Relaxed structures: UNiSb2

Films of UNiSb2 were cut with (100) or (101) faces. Each has the bulk's composition, and bare surfaces. The in-plane lattice was held at the bulk's, and all atoms relaxed.

The (100) surface of UNiSb2 (P4/nmm), 8.6 Å film, spin-polarized, relaxed in PBEsol (VASP):
16
Lattice="4.2978 0 0 0 8.8922 0 0 0 19.4463" pbc="T T F"
Sb 0 1.237 6.22
Sb 2.149 4.622 6.392
U 0 6.934 6.72
Ni 2.149 0.007 6.886
U 2.149 2.112 8.426
Ni 0 8.878 8.514
Sb 0 4.49 8.621
Sb 2.149 7.387 8.886
Sb 0 1.505 10.561
Sb 2.149 4.402 10.825
Ni 2.149 0.014 10.932
U 0 6.78 11.02
Ni 0 8.885 12.56
U 2.149 1.958 12.727
Sb 0 4.271 13.054
Sb 2.149 7.656 13.226

The (101) surface of UNiSb2 (P4/nmm), 7.7 Å film, spin-polarized, relaxed in PBEsol (VASP):
16
Lattice="9.8763 0 0 0 4.2978 0 0 0 20.0565" pbc="T T F"
Sb 7.994 0 6.391
Sb 3.865 0 7.029
Ni 8.769 2.149 7.475
U 6.196 2.149 8.025
U 0.796 0 8.149
Sb 3.079 2.149 8.945
Ni 8.056 0 9.019
Sb 9.327 2.149 9.903
Sb 5.751 0 10.153
Ni 7.022 2.149 11.038
Sb 2.122 0 11.111
U 4.405 2.149 11.908
U 8.881 0 12.031
Ni 6.309 0 12.582
Sb 1.337 2.149 13.028
Sb 7.084 2.149 13.665
